Computed properties of MgInCu3Ag (R3m)

This crystal was derived from MgScCu4 (F-43m) by replacing 25% of the Cu by Ag in an ordered pattern, then replacing Sc by In.

We optimised the atoms and lattice with plane-wave r2SCAN in our DFT code, keeping the symmetry. For comparison we relaxed it with the hybrid HSE06 (our DFT code), PBEsol (our DFT code) and the machine-learned potential PET-OMAD-S.

Computing times, on virtual CPUs of a shared AMD EPYC server
Method | k-points | One run
r2SCAN (our DFT code) | 9×9×9 | 88 s on 1 CPU
PBEsol (our DFT code) | 9×9×9 | 67 s on 1 CPU
r2SCAN-L (VASP) | 9×9×9 | not given
r2SCAN+SOC (our DFT code) | 9×9×9 | 91 s on 2 CPUs
HSE12s (our DFT code) | 7×7×7 | 77 s on 4 CPUs
HSE06 (our DFT code) | 7×7×7 | 72 s on 4 CPUs
PET-OMAD-S | n/a | under 1 s on 1 CPU
One run is the wall time to compute the 6-atom cell from scratch, at fixed geometry with those k-points, plus any analysis of its bands, orbitals and charges, which differs between methods.

HSE06 tends to make a metal's bands too wide and its moments too large, so a GGA is often nearer to measurement. The density of states is a broadened average over interpolated bands, and can be 20% or more from the value at the Fermi level itself.

The crystal is trigonal (R3m). Its primitive cell in POSCAR format:
MgInCu3Ag
1.0
0 4.3035 -2.4846
-0.0959 4.4391 2.7195
4.0574 2.869 0
Mg In Ag Cu
1 1 1 3
Direct
0.7555 0.7334 0.7555
0.9919 0.0243 0.9919
0.3763 0.8711 0.3763
0.3756 0.3737 0.875
0.3756 0.3737 0.3756
0.875 0.3737 0.3756

Property | r2SCAN | HSE06 | PBEsol | PET-OMAD-S
Formation energy (eV/atom) | −0.060 | −0.094 | −0.075 | −0.074
Volume per atom (Å³) | 15.49 | 15.97 | 15.24 | 15.25
Bulk modulus (GPa) | n/a | n/a | 107 | 98
Density of states at E_F (states/eV per atom) | 0.41 | 0.38 | 0.43 | n/a
Shear modulus (GPa) | n/a | n/a | 38 | 39
Debye temperature from elasticity (K) | n/a | n/a | 293 | 298
Highest phonon at Γ (cm⁻¹) | 288 | 275 | 297 | 290

It has no band gap in r2SCAN. It has none in HSE12s or HSE06 either.

At 0 K, r2SCAN finds no imaginary vibration at the zone centre.